Trigonal SnWS4 from first principles

SnWS4 was modelled from SnMoSe4 (P3m1; itself made from SnS2 by substitution) by replacing Se by S, then replacing Mo by W.

Structure relaxed by rev-vdW-DF2 in the program VASP.

Computing times, on virtual CPUs of a shared server
Method | k-points | One run
rev-vdW-DF2 (VASP) | 13×13×3 | 84 s on 6 CPUs
SCAN (VASP) | 13×13×3 | 6.8 min on 2 CPUs
One run is the wall time to compute the 6-atom cell from scratch, at fixed geometry with those k-points, plus any analysis of its bands, orbitals and charges, which differs between methods.

A machine-learned potential finds that this structure, once disturbed, distorts and gains at least 74 meV per atom. The density of states is a broadened average over interpolated bands, and can be 20% or more from the value at the Fermi level itself. The formation energy's elemental references include the S8 molecule.

The crystal is trigonal (P3m1). Its primitive cell in extended XYZ format, in Å:
6
Lattice="3.4712 0 0 -1.7356 3.0061 0 0 0 11.797" pbc="T T T"
S 1.736 1.002 8.817
S 0 2.004 3.019
S 0 0 11.704
S 0 0 5.949
W 0 2.004 7.385
Sn 1.736 1.002 1.464

Property | rev-vdW-DF2
Formation energy (eV/atom) | −0.492
Volume per atom (Å³) | 20.52
Density of states at E_F (states/eV per atom) | 0.23

It has no band gap in rev-vdW-DF2, and the states at the Fermi level are mainly W d and S p.